Trigonal TaHfMoP3 from first principles

TaHfMoP3 was built from TaNbMoP3 (R3; itself made from MoP by substitution) by replacing Nb by Hf.

How was it computed?
We optimised the atoms and lattice with plane-wave r2SCAN in our DFT code, keeping the symmetry. For comparison we relaxed it with PBEsol (our DFT code) and the machine-learned potential PET-OMAD-S.

Computing times, on virtual CPUs of a shared AMD EPYC server
Method | k-points | One run
r2SCAN (our DFT code) | 8×8×8 | 75 s on 1 CPU
r2SCAN (VASP) | 8×8×8 | not given
PBEsol (our DFT code) | 8×8×8 | 51 s on 1 CPU
r2SCAN+SOC (our DFT code) | 8×8×8 | 2.3 min on 1 CPU
TM (VASP) | 8×8×8 | not given
HSE06 (our DFT code) | 8×8×8 | 56 s on 6 CPUs
PET-OMAD-S | n/a | under 1 s on 1 CPU
One run is the wall time to compute the 6-atom cell from scratch, at fixed geometry with those k-points, plus any analysis of its bands, orbitals and charges, which differs between methods.

The formation energy's elemental references include orthorhombic P.

Where are the atoms?
The crystal is trigonal (R3). Its primitive cell in POSCAR format:
TaHfMoP3
1.0
2.8917 1.6695 3.3127
-2.8917 1.6695 3.3127
0 -3.3391 3.3127
P Hf Mo Ta
3 1 1 1
Direct
0.1734 0.5035 0.8232
0.8232 0.1734 0.5035
0.5035 0.8232 0.1734
0.0007 0.0007 0.0007
0.6687 0.6687 0.6687
0.3305 0.3305 0.3305

Hf has 6 P at 2.55 to 2.57 Å; Ta has 6 P at 2.52 to 2.55 Å; Mo has 6 P at 2.52 to 2.54 Å.

What does the calculation predict?
Property | r2SCAN | PBEsol | PET-OMAD-S
Formation energy (eV/atom) | −0.997 | −1.009 | −1.008
Volume per atom (Å³) | 15.99 | 15.61 | 15.65
Bulk modulus (GPa) | n/a | 197 | 185
Shear modulus (GPa) | n/a | 128 | 113
Debye temperature from elasticity (K) | n/a | 479 | 450
Highest TO phonon at Γ (cm⁻¹) | n/a | 392 | 382

It has no band gap in r2SCAN. It has none in HSE06 either.

What is known of its stability?
At 0 K, PBEsol finds no imaginary vibration at the zone centre.